Relaxed structures: YAgS2

Films of YAgS2 with (11-20) faces were cut to different thicknesses. Each has the bulk's composition, and bare surfaces. Indices refer to the conventional cell of the ordered crystal (P3m1). The in-plane lattice was held at the bulk's, and all atoms relaxed.

YAgS2 (P3m1), relaxed in r2SCAN+D3(BJ)-ATM:
{"group": "P3m1", "cell": {"a": 4.017, "c": 6.599}, "sites": [["Ag", "1b", "1/3", "2/3", 0.0024], ["S", "1b", "1/3", "2/3", 0.3743], ["S", "1c", "2/3", "1/3", 0.8177], ["Y", "1a", 0, 0, 0.5818]]}

The (11-20) surface of YAgS2 (P3m1), 4.0 Å film, relaxed in HSE06:
8
Lattice="6.669 0 0 0 6.9838 0 0 0 15.0012" pbc="T T F"
S 4.249 3.937 6.252
S 1.263 0.986 6.46
Ag 6.449 3.065 6.968
Y 2.869 5.98 7.137
Y 2.869 2.488 7.864
Ag 6.449 6.557 8.034
S 1.263 4.478 8.541
S 4.249 0.445 8.749

The (11-20) surface of YAgS2 (P3m1), 4.0 Å film, relaxed in PBEsol:
8
Lattice="6.4276 0 0 0 6.9325 0 0 0 15.0012" pbc="T T F"
S 4.099 3.86 6.217
S 1.181 1.01 6.453
Ag 6.238 3.056 7.007
Y 2.776 5.938 7.095
Y 2.776 2.472 7.906
Ag 6.238 6.522 7.994
S 1.181 4.477 8.548
S 4.099 0.394 8.784

The (11-20) surface of YAgS2 (P3m1), 4.0 Å film, relaxed in r2SCAN:
8
Lattice="6.6345 0 0 0 6.9846 0 0 0 15.0012" pbc="T T F"
S 4.243 3.935 6.255
S 1.243 0.999 6.449
Ag 6.414 3.05 7.008
Y 2.854 5.986 7.125
Y 2.854 2.493 7.877
Ag 6.414 6.542 7.993
S 1.243 4.492 8.552
S 4.243 0.442 8.746

The (11-20) surface of YAgS2 (P3m1), 4.0 Å film, relaxed in r2SCAN+D3(BJ)-ATM:
8
Lattice="6.5989 0 0 0 6.957 0 0 0 15.0012" pbc="T T F"
S 4.217 3.911 6.24
S 1.236 0.999 6.438
Ag 6.38 3.043 7.015
Y 2.842 5.961 7.119
Y 2.842 2.483 7.882
Ag 6.38 6.522 7.986
S 1.236 4.477 8.563
S 4.217 0.432 8.762

The (11-20) surface of YAgS2 (P3m1), 6.0 Å film, relaxed in HSE06:
12
Lattice="6.669 0 0 0 6.9838 0 0 0 17.0023" pbc="T T F"
S 1.46 1.227 6.438
S 4.13 3.797 6.379
Ag 6.154 2.573 6.474
Y 2.816 5.972 6.709
Ag 0.183 0.25 8.501
S 4.307 0.174 8.501
Y 2.897 2.546 8.501
S 1.317 4.812 8.501
Y 2.816 5.972 10.294
Ag 6.154 2.573 10.528
S 1.46 1.227 10.565
S 4.13 3.797 10.623

The (11-20) surface of YAgS2 (P3m1), 6.0 Å film, relaxed in PBEsol:
12
Lattice="6.4276 0 0 0 6.9325 0 0 0 17.0023" pbc="T T F"
S 1.39 1.221 6.436
S 4.005 3.754 6.425
Y 2.662 5.895 6.72
Ag 6.02 2.685 6.959
S 4.162 0.107 8.501
Ag 0.213 0.223 8.501
Y 2.791 2.479 8.501
S 1.134 4.744 8.501
Ag 6.02 2.685 10.043
Y 2.662 5.895 10.282
S 1.39 1.221 10.566
S 4.005 3.754 10.578

The (11-20) surface of YAgS2 (P3m1), 6.0 Å film, relaxed in r2SCAN:
12
Lattice="6.6345 0 0 0 6.9846 0 0 0 17.0023" pbc="T T F"
S 1.452 1.232 6.433
S 4.137 3.801 6.41
Ag 6.148 2.6 6.722
Y 2.78 5.959 6.704
S 4.282 0.148 8.501
Ag 0.169 0.254 8.501
Y 2.885 2.532 8.501
S 1.256 4.804 8.501
Ag 6.148 2.6 10.281
Y 2.78 5.959 10.299
S 1.452 1.232 10.57
S 4.137 3.801 10.593

The (11-20) surface of YAgS2 (P3m1), 6.0 Å film, relaxed in r2SCAN+D3(BJ)-ATM:
12
Lattice="6.5989 0 0 0 6.957 0 0 0 17.0023" pbc="T T F"
S 1.439 1.226 6.435
S 4.117 3.78 6.416
Y 2.754 5.928 6.703
Ag 6.144 2.637 6.829
S 4.258 0.131 8.501
Ag 0.167 0.231 8.501
Y 2.871 2.509 8.501
S 1.223 4.769 8.501
Ag 6.144 2.637 10.173
Y 2.754 5.928 10.299
S 1.439 1.226 10.567
S 4.117 3.78 10.587

The (11-20) surface of YAgS2 (P3m1), 8.0 Å film, relaxed in HSE06:
16
Lattice="6.669 0 0 0 6.9838 0 0 0 19.0035" pbc="T T F"
S 4.126 3.786 6.301
S 1.436 1.138 6.351
Ag 6.138 2.527 6.455
Y 2.85 5.949 6.869
Ag 0.016 0.05 8.179
Y 2.839 2.503 8.281
S 4.264 0.2 8.631
S 1.323 4.797 8.602
S 1.323 1.305 10.402
S 4.264 3.692 10.373
Y 2.839 5.995 10.723
Ag 0.016 3.542 10.825
Y 2.85 2.457 12.135
Ag 6.138 6.019 12.549
S 4.126 0.294 12.702
S 1.436 4.63 12.653

The (11-20) surface of YAgS2 (P3m1), 8.0 Å film, relaxed in PBEsol:
16
Lattice="6.4276 0 0 0 6.9325 0 0 0 19.0035" pbc="T T F"
S 1.301 1.104 6.38
S 4.019 3.7 6.383
Y 2.69 5.848 6.867
Ag 6.181 2.889 7.018
Ag 0.067 0.113 8.29
Y 2.72 2.404 8.27
S 1.095 4.64 8.515
S 4.087 0.099 8.649
S 4.087 3.566 10.354
S 1.095 1.173 10.489
Ag 0.067 3.579 10.714
Y 2.72 5.871 10.733
Ag 6.181 6.355 11.986
Y 2.69 2.382 12.136
S 4.019 0.234 12.62
S 1.301 4.571 12.623

The (11-20) surface of YAgS2 (P3m1), 8.0 Å film, relaxed in r2SCAN:
16
Lattice="6.6345 0 0 0 6.9846 0 0 0 19.0035" pbc="T T F"
S 1.429 1.138 6.339
S 4.138 3.785 6.336
Ag 6.129 2.534 6.624
Y 2.827 5.939 6.864
Ag 0.03 0.096 8.214
Y 2.814 2.491 8.28
S 4.241 0.186 8.637
S 1.266 4.785 8.583
S 1.266 1.292 10.42
S 4.241 3.678 10.366
Y 2.814 5.984 10.724
Ag 0.03 3.588 10.79
Y 2.827 2.447 12.14
Ag 6.129 6.027 12.38
S 4.138 0.293 12.668
S 1.429 4.63 12.664

The (11-20) surface of YAgS2 (P3m1), 8.0 Å film, relaxed in r2SCAN+D3(BJ)-ATM:
16
Lattice="6.5989 0 0 0 6.957 0 0 0 19.0035" pbc="T T F"
S 1.415 1.13 6.346
S 4.118 3.765 6.35
Ag 6.134 2.579 6.717
Y 2.805 5.91 6.867
Ag 0.037 0.099 8.244
Y 2.794 2.471 8.283
S 4.215 0.173 8.647
S 1.232 4.745 8.571
S 1.232 1.267 10.432
S 4.215 3.651 10.357
Y 2.794 5.949 10.72
Ag 0.037 3.577 10.759
Y 2.805 2.432 12.136
Ag 6.134 6.057 12.286
S 4.118 0.286 12.654
S 1.415 4.608 12.658

The (11-20) surface of YAgS2 (P3m1), 10.0 Å film, relaxed in HSE06:
20
Lattice="6.669 0 0 0 6.9838 0 0 0 21.0047" pbc="T T F"
S 4.095 3.741 6.333
S 1.419 1.142 6.386
Ag 6.119 2.51 6.444
Y 2.796 5.911 6.773
Ag 0.089 0.155 8.357
Y 2.851 2.466 8.38
S 4.265 0.134 8.517
S 1.28 4.753 8.528
S 1.339 1.275 10.502
Ag 6.635 3.469 10.502
S 4.178 3.582 10.502
Y 2.837 5.92 10.502
S 4.265 0.134 12.487
S 1.28 4.753 12.477
Ag 0.089 0.155 12.648
Y 2.851 2.466 12.625
Y 2.796 5.911 14.232
S 1.419 1.142 14.618
Ag 6.119 2.51 14.56
S 4.095 3.741 14.672

The (11-20) surface of YAgS2 (P3m1), 10.0 Å film, relaxed in PBEsol:
20
Lattice="6.4276 0 0 0 6.9325 0 0 0 21.0047" pbc="T T F"
S 1.337 1.124 6.399
S 4.004 3.685 6.434
Y 2.682 5.844 6.809
Ag 6.134 2.8 6.998
Ag 0.117 0.163 8.372
Y 2.73 2.391 8.39
S 1.08 4.658 8.484
S 4.105 0.065 8.601
S 1.181 1.216 10.502
Ag 0.007 3.444 10.502
S 4.008 3.532 10.502
Y 2.612 5.811 10.502
S 4.105 0.065 12.403
S 1.08 4.658 12.521
Ag 0.117 0.163 12.632
Y 2.73 2.391 12.614
Ag 6.134 2.8 14.007
Y 2.682 5.844 14.195
S 1.337 1.124 14.606
S 4.004 3.685 14.57

The (11-20) surface of YAgS2 (P3m1), 10.0 Å film, relaxed in r2SCAN:
20
Lattice="6.6345 0 0 0 6.9846 0 0 0 21.0047" pbc="T T F"
S 1.422 1.143 6.372
S 4.115 3.745 6.372
Ag 6.124 2.529 6.631
Y 2.783 5.906 6.772
Ag 0.089 0.174 8.356
Y 2.832 2.457 8.379
S 4.244 0.12 8.541
S 1.226 4.744 8.508
S 1.291 1.269 10.502
Ag 6.605 3.484 10.502
S 4.153 3.583 10.502
Y 2.782 5.907 10.502
S 4.244 0.12 12.464
S 1.226 4.744 12.497
Ag 0.089 0.174 12.649
Y 2.832 2.457 12.626
Y 2.783 5.906 14.232
Ag 6.124 2.529 14.373
S 1.422 1.143 14.633
S 4.115 3.745 14.633

The (11-20) surface of YAgS2 (P3m1), 10.0 Å film, relaxed in r2SCAN+D3(BJ)-ATM:
20
Lattice="6.5989 0 0 0 6.957 0 0 0 21.0047" pbc="T T F"
S 1.413 1.138 6.381
S 4.1 3.727 6.39
Ag 6.134 2.578 6.736
Y 2.768 5.881 6.781
Ag 0.089 0.164 8.372
Y 2.816 2.438 8.385
S 1.195 4.711 8.501
S 4.22 0.107 8.562
S 1.27 1.258 10.502
Ag 6.567 3.474 10.502
S 4.125 3.565 10.502
Y 2.744 5.872 10.502
S 4.22 0.107 12.443
S 1.195 4.711 12.504
Ag 0.089 0.164 12.632
Y 2.816 2.438 12.62
Y 2.768 5.881 14.224
Ag 6.134 2.578 14.269
S 1.413 1.138 14.624
S 4.1 3.727 14.614
